Relaxed structures: In2O3

Films of In2O3 were cut with (0001) or (10-11) faces. Each has the bulk's composition, and bare surfaces. The in-plane lattice was held at the bulk's, and all atoms relaxed.

The (10-11) surface of In2O3 (R-3c), 9.1 Å film, relaxed in PBEsol:
20
Lattice="5.7971 0 0 -2.6209 4.8496 0 0 0 21.6551" pbc="T T F"
O 2.804 2.661 6.468
In 1.404 3.881 7.174
O -0.568 4.443 7.36
In 4.337 2.566 7.818
O 4.925 0.611 8.24
O 0.899 2.693 8.912
In 1.195 0.632 9.109
O 3.726 3.422 9.653
In 1.709 4.062 10.306
O 2.77 0.589 10.58
O -0.149 0.827 11.075
In 4.088 2.204 11.349
O 2.071 2.844 12.002
In 1.426 0.784 12.546
O -0.899 3.573 12.743
O 3.493 0.806 13.415
In 1.46 3.7 13.837
O 0.568 1.824 14.295
In 4.393 2.385 14.481
O 2.993 3.605 15.187
